Relaxed structures: BaSrPd2Zn2

One point defect at a time was put into BaSrPd2Zn2: Pd vacancy; Sr-on-Ba antisite. The perfect cell has 24 atoms. Its lattice was held, and the atoms relaxed.

BaSrPd2Zn2 (P-3m1), relaxed in PBEsol (Quantum ESPRESSO):
{"group": "P-3m1", "cell": {"a": 4.399, "c": 8.657}, "sites": [["Ba", "1a", 0, 0, 0], ["Pd", "2d", "1/3", "2/3", 0.2636], ["Sr", "1b", 0, 0, 0.5], ["Zn", "2d", "1/3", "2/3", 0.7337]]}

A neutral Pd vacancy in BaSrPd2Zn2 (P-3m1), 24-atom cell, relaxed in r2SCAN (VASP):
{"group": "P3m1", "cell": {"a": 8.854, "c": 8.949}, "sites": [["Ba", "1a", 0, 0, 0.0036], ["Ba", "3d", 0.0027, 0.5013, 0.0015], ["Pd", "1b", "1/3", "2/3", 0.2619], ["Pd", "3d", 0.1688, 0.3376, 0.737], ["Pd", "3d", 0.3344, 0.1672, 0.2629], ["Sr", "1a", 0, 0, 0.4956], ["Sr", "3d", 0.0026, 0.5013, 0.4986], ["Zn", "1b", "1/3", "2/3", 0.7352], ["Zn", "1c", "2/3", "1/3", 0.2631], ["Zn", "3d", 0.1668, 0.3336, 0.2646], ["Zn", "3d", 0.3175, 0.1588, 0.7362]]}

A neutral Pd vacancy in BaSrPd2Zn2 (P-3m1), 24-atom cell, relaxed in PBEsol (Quantum ESPRESSO):
{"group": "P3m1", "cell": {"a": 8.799, "c": 8.657}, "sites": [["Ba", "1c", "2/3", "1/3", 0.9979], ["Ba", "3d", 0.1683, 0.3367, 0.9982], ["Pd", "1b", "1/3", "2/3", 0.7372], ["Pd", "3d", 0.0035, 0.5017, 0.2644], ["Pd", "3d", 0.3324, 0.1662, 0.7359], ["Sr", "1c", "2/3", "1/3", 0.5024], ["Sr", "3d", 0.1679, 0.3359, 0.5017], ["Zn", "1a", 0, 0, 0.7372], ["Zn", "1b", "1/3", "2/3", 0.2662], ["Zn", "3d", 0.3436, 0.1718, 0.265], ["Zn", "3d", 0.5001, 0.0002, 0.7339]]}

A neutral Sr-on-Ba antisite in BaSrPd2Zn2 (P-3m1), 24-atom cell, relaxed in r2SCAN (VASP):
{"group": "P-3m1", "cell": {"a": 8.854, "c": 8.949}, "sites": [["Ba", "3e", 0, 0.5, 0], ["Pd", "2d", "1/3", "2/3", 0.2614], ["Pd", "6i", 0.166, 0.332, 0.7416], ["Sr", "1a", 0, 0, 0], ["Sr", "1b", 0, 0, 0.5], ["Sr", "3f", 0, 0.5, 0.5], ["Zn", "2d", "1/3", "2/3", 0.7358], ["Zn", "6i", 0.1655, 0.3311, 0.2606]]}

A neutral Sr-on-Ba antisite in BaSrPd2Zn2 (P-3m1), 24-atom cell, relaxed in PBEsol (Quantum ESPRESSO):
{"group": "P-3m1", "cell": {"a": 8.799, "c": 8.657}, "sites": [["Ba", "3e", 0, 0.5, 0], ["Pd", "2d", "1/3", "2/3", 0.2627], ["Pd", "6i", 0.166, 0.332, 0.7407], ["Sr", "1a", 0, 0, 0], ["Sr", "1b", 0, 0, 0.5], ["Sr", "3f", 0, 0.5, 0.5], ["Zn", "2d", "1/3", "2/3", 0.7348], ["Zn", "6i", 0.1658, 0.3316, 0.2616]]}
